Relaxed structures: UCu2As2

In UCu2As2, one As atom in 18 was replaced by P or Sn. All runs used one cell of 45 atoms, in which the atoms and the lattice relaxed.

P substituting for As in UCu2As2 (P-3m1), 1 in 18, spin-polarized, relaxed in PBEsol:
{"group": "R3m", "cell": {"a": 11.979, "c": 19.388}, "sites": [["As", "3a", 0, 0, 0.4703], ["As", "3a", 0, 0, 0.8027], ["As", "9b", 0.2213, 0.1106, 0.9754], ["As", "9b", 0.222, 0.4439, 0.3066], ["As", "9b", 0.2222, 0.4444, 0.9746], ["As", "18c", 0.0016, 0.3341, 0.8027], ["Cu", "3a", 0, 0, 0.0164], ["Cu", "3a", 0, 0, 0.3435], ["Cu", "3a", 0, 0, 0.6756], ["Cu", "9b", 0.2124, 0.1062, 0.1031], ["Cu", "9b", 0.2221, 0.4442, 0.4339], ["Cu", "9b", 0.2221, 0.4442, 0.1016], ["Cu", "18c", 0.0005, 0.3334, 0.3424], ["P", "3a", 0, 0, 0.1385], ["U", "9b", 0.1094, 0.2187, 0.2213], ["U", "9b", 0.1096, 0.5548, 0.2218], ["U", "9b", 0.1109, 0.2218, 0.8889]]}

P substituting for As in UCu2As2 (P-3m1), 1 in 18, spin-polarized, relaxed in r2SCAN:
{"group": "R3m", "cell": {"a": 12.105, "c": 19.845}, "sites": [["As", "3a", 0, 0, 0.4692], ["As", "3a", 0, 0, 0.802], ["As", "9b", 0.2215, 0.1108, 0.9761], ["As", "9b", 0.2219, 0.4438, 0.3077], ["As", "9b", 0.2222, 0.1111, 0.3086], ["As", "18c", 0.0013, 0.334, 0.8021], ["Cu", "3a", 0, 0, 0.0175], ["Cu", "3a", 0, 0, 0.3449], ["Cu", "3a", 0, 0, 0.6775], ["Cu", "9b", 0.2121, 0.1061, 0.1012], ["Cu", "9b", 0.2221, 0.4441, 0.0996], ["Cu", "9b", 0.2221, 0.4442, 0.4323], ["Cu", "18c", 0, 0.3337, 0.0111], ["P", "3a", 0, 0, 0.1372], ["U", "9b", 0.1096, 0.2192, 0.2212], ["U", "9b", 0.1103, 0.5551, 0.222], ["U", "9b", 0.111, 0.2219, 0.8889]]}

Sn substituting for As in UCu2As2 (P-3m1), 1 in 18, spin-polarized, relaxed in PBEsol:
{"group": "R3m", "cell": {"a": 12.063, "c": 19.421}, "sites": [["As", "3a", 0, 0, 0.4696], ["As", "3a", 0, 0, 0.8042], ["As", "9b", 0.2216, 0.1108, 0.6429], ["As", "9b", 0.2216, 0.4432, 0.6403], ["As", "9b", 0.2222, 0.4444, 0.9745], ["As", "18c", 0.0013, 0.3361, 0.1376], ["Cu", "3a", 0, 0, 0.3419], ["Cu", "3a", 0, 0, 0.6772], ["Cu", "3a", 0, 0, 0.9961], ["Cu", "9b", 0.2146, 0.4293, 0.7669], ["Cu", "9b", 0.2216, 0.1108, 0.7698], ["Cu", "9b", 0.2219, 0.1109, 0.435], ["Cu", "18c", 0.0006, 0.3339, 0.6769], ["Sn", "3a", 0, 0, 0.1298], ["U", "9b", 0.1062, 0.5531, 0.8904], ["U", "9b", 0.1101, 0.555, 0.5553], ["U", "9b", 0.1101, 0.2202, 0.5562]]}
